Triclinic CaAsSe3 from first principles

The starting structure is a calculated one from the Open Quantum Materials Database.

Method
Structure relaxed by HSE06 in our DFT code. Relaxed separately: the machine-learned potential PET-MAD-S 1.6 and PBEsol (our DFT code).

Computing times, on virtual CPUs of a shared AMD EPYC server
Method | k-points | One run
HSE06 (our DFT code) | 5×5×3 | 1.8 min on 4 CPUs
HSE06 (VASP) | 3×3×2 | not given
PBEsol (our DFT code) | 5×5×3 | 95 s on 1 CPU
r2SCAN (our DFT code) | 5×5×3 | 2.7 min on 1 CPU
mBJ (VASP) | 5×5×3 | not given
MS-B86bl (VASP) | 5×5×3 | not given
RS-DDH (our DFT code) | 3×3×2 | 1.9 min on 1 CPU
PET-MAD-S 1.6 | n/a | under 1 s on 1 CPU
One run is the wall time to compute the 10-atom cell from scratch, at fixed geometry with those k-points, plus any analysis of its bands, orbitals and charges, which differs between methods. One run of RS-DDH (our DFT code) leaves out the run for its permittivity. Semilocal runs correct the energies, forces and stresses of HSE06 (VASP) for a coarse k-mesh, and a single run's time leaves them out.

Structure
The crystal is triclinic (P1). Its primitive cell in POSCAR format:
CaAsSe3
1.0
0.9511 -5.9221 -0.0064
-5.9063 0.0196 0.0489
1.507 2.3141 -7.8717
Ca As Se
2 2 6
Direct
0.9833 0.9856 0.9986
0.1316 0.5262 0.472
0.5778 0.5871 0.0381
0.6286 0.0338 0.4558
0.9881 0.9797 0.3907
0.6013 0.8165 0.667
0.3368 0.7308 0.2116
0.9471 0.5331 0.7561
0.2535 0.309 0.8272
0.7277 0.3026 0.1668

Properties
Method | Formation energy (eV/atom) | Bulk modulus (GPa) | Shear modulus (GPa)
HSE06 | −0.854 | n/a | n/a
PET-MAD-S 1.6 | −0.898 | 22 | 11
PBEsol | −0.780 | 22 | 12

Stability
At 0 K, PBEsol finds no imaginary vibration at the zone centre.